Relaxed structures: InGaAlSb3

One point defect at a time was put into InGaAlSb3: In-on-Al antisite; F interstitial. The perfect cell has 24 atoms. Its lattice was held, and the atoms relaxed.

A neutral In-on-Al antisite in InGaAlSb3 (P3m1), 24-atom cell, relaxed in PBE (VASP):
{"group": "P3m1", "cell": {"a": 8.994, "c": 11.037}, "sites": [["Al", "3d", 0.0002, 0.5001, 0.6604], ["Ga", "1b", "1/3", "2/3", 0.3413], ["Ga", "3d", 0.3355, 0.1678, 0.3356], ["In", "1a", 0, 0, 0.6618], ["In", "1c", "2/3", "1/3", 0.9985], ["In", "3d", 0.1686, 0.3372, 0.005], ["Sb", "1a", 0, 0, 0.9178], ["Sb", "1b", "1/3", "2/3", 0.5847], ["Sb", "1c", "2/3", "1/3", 0.2558], ["Sb", "3d", 0.0007, 0.5004, 0.9036], ["Sb", "3d", 0.1675, 0.335, 0.263], ["Sb", "3d", 0.3452, 0.1726, 0.5792]]}

A neutral F interstitial in InGaAlSb3 (P3m1), 24-atom cell, spin-polarized, relaxed in PBE (VASP):
25
Lattice="8.9944 0 0 -4.4972 7.7894 0 0 0 11.0367" pbc="T T T"
In -2.248 3.929 0.072
In 2.251 4.296 0.076
Sb -0.057 0.107 2.835
Sb 4.556 0.106 2.835
Sb 2.251 4.036 2.91
Sb -2.248 3.985 2.966
Ga -2.248 6.693 3.548
Ga 0.033 2.677 3.724
Ga 4.467 2.675 3.726
Ga 2.25 6.583 3.787
Sb -2.249 5.663 5.983
Sb 0.054 2.543 6.43
Sb 4.44 2.533 6.432
Sb 2.251 6.543 6.468
Al 0.064 5.116 7.248
Al 4.434 5.107 7.247
Al 6.747 1.358 7.286
F -2.276 7.567 7.521
Al 2.243 1.505 7.581
Sb -0.096 5.326 9.944
Sb 4.596 5.327 9.942
Sb 6.749 1.37 9.958
Sb 2.253 1.655 10.222
In 0.039 0.14 11.014
In 4.466 0.14 11.015
